RbLiCu2Te2 (P-3m1)

RbLiCu2Te2 was modelled from NaLiAu2Te2 (P-3m1; itself made from NaAuTe by substitution) by replacing Au by Cu, then replacing Na by Rb.

How was it computed?
PBE: plane-wave DFT (GPAW), gave the structure
PET-OMAD-S: machine-learned potential, relaxed for itself
LAK: meta-GGA DFT (VASP), at the PBE geometry

Computing times, on virtual CPUs of a shared server
Method | k-points | One run
PBE (GPAW) | 10×10×5 | 3.3 min on 2 CPUs
LAK (VASP) | 10×10×5 | not given
PET-OMAD-S | n/a | under 1 s on 1 CPU
One run is the wall time to compute the 6-atom cell from scratch, at fixed geometry with those k-points, plus any analysis of its bands, orbitals and charges, which differs between methods.

Spin-orbit coupling is left out of the properties listed below, though the crystal holds Te.

Where are the atoms?
data_RbLiCu2Te2
_symmetry_space_group_name_H-M 'P-3m1'
_symmetry_Int_Tables_number 164
_cell_length_a 4.439
_cell_length_b 4.439
_cell_length_c 8.768
_cell_angle_alpha 90
_cell_angle_beta 90
_cell_angle_gamma 120
loop_
_atom_site_label
_atom_site_fract_x
_atom_site_fract_y
_atom_site_fract_z
Li1 0 0 0.5
Rb1 0 0 0
Te1 0.6667 0.3333 0.2976
Cu1 0.3333 0.6667 0.3784

What does the calculation predict?
Property | Method and value
Band gap (eV) | PBE gives 0.71, LAK gives 1.17
Formation energy (eV/atom) | PBE gives −0.560, PET-OMAD-S gives −0.536
Volume per atom (Å³) | PBE gives 24.94, PET-OMAD-S gives 23.50
Harmonic-mean electron mass (m_e) | PBE gives 0.126
Harmonic-mean hole mass (m_e) | PBE gives 0.23
Highest TO phonon at Γ (cm⁻¹) | PBE gives 264, PET-OMAD-S gives 296

In PBE the valence edge is mainly Cu d and Te p; the conduction edge is mainly Te s and Cu s.

What is known of its stability?
At 0 K, PBE finds no imaginary vibration at the zone centre, though PET-OMAD-S finds almost no stiffness against one strain.